Relaxed structures: Cu3Al

In Cu3Al, every Cu atom was replaced by Co or Ni. Each began in the structure of Cu3Al, and the atoms and the lattice relaxed within its symmetry.

Ni3Al (P4/mmm), held on the lattice of Cu3Al, spin-polarized, relaxed in PBEsol (VASP):
{"group": "P4/mmm", "cell": {"a": 3.63, "c": 3.65}, "sites": [["Al", "1d", 0.5, 0.5, 0.5], ["Ni", "1b", 0, 0, 0.5], ["Ni", "2f", 0, 0.5, 0]]}
